Be2HfTiSi2 (P-3m1)

Be2HfTiSi2 was derived from Be2HfZrSi2 (P-3m1; itself made from ZrBeSi by substitution) by replacing Zr by Ti.

How was it computed?
PBEsol: plane-wave DFT (VASP), gave the structure
SevenNet-0: machine-learned potential, relaxed for itself
LDA: plane-wave DFT (GPAW), relaxed for itself

Computing times, on virtual CPUs of a shared server
Method | k-points | One run
PBEsol (VASP) | 11×11×5 | not given
LDA (GPAW) | 11×11×5 | 69 s on 2 CPUs
MS2 (GPAW) | 11×11×5 | 3.6 min on 2 CPUs
SevenNet-0 | n/a | under 1 s on 1 CPU
One run is the wall time to compute the 6-atom cell from scratch, at fixed geometry with those k-points, plus any analysis of its bands, orbitals and charges, which differs between methods.

The density of states is a broadened average over interpolated bands, and can be 20% or more from the value at the Fermi level itself.

What does the calculation predict?
Property | PBEsol | SevenNet-0 | LDA
Formation energy (eV/atom) | −0.644 | −0.591 | −0.650
Volume per atom (Å³) | 13.10 | 13.41 | 12.82
Bulk modulus (GPa) | n/a | 160 | n/a
Density of states at E_F (states/eV per atom) | 0.18 | n/a | 0.18

It has no band gap in PBEsol, and the states at the Fermi level are mainly Ti d and Hf d.

What is known of its stability?
At 0 K, SevenNet-0 finds no imaginary vibration in a supercell of 48 atoms.

Where are the atoms?
The crystal is trigonal (P-3m1). Its primitive cell in fractional coordinates:
a, b, c = 3.671, 3.671, 6.735 Å; α, β, γ = 90°, 90°, 120°
Be 0.6667 0.3333 0.7613
Be 0.3333 0.6667 0.2387
Si 0.6667 0.3333 0.2372
Si 0.3333 0.6667 0.7628
Ti 0 0 0
Hf 0 0 0.5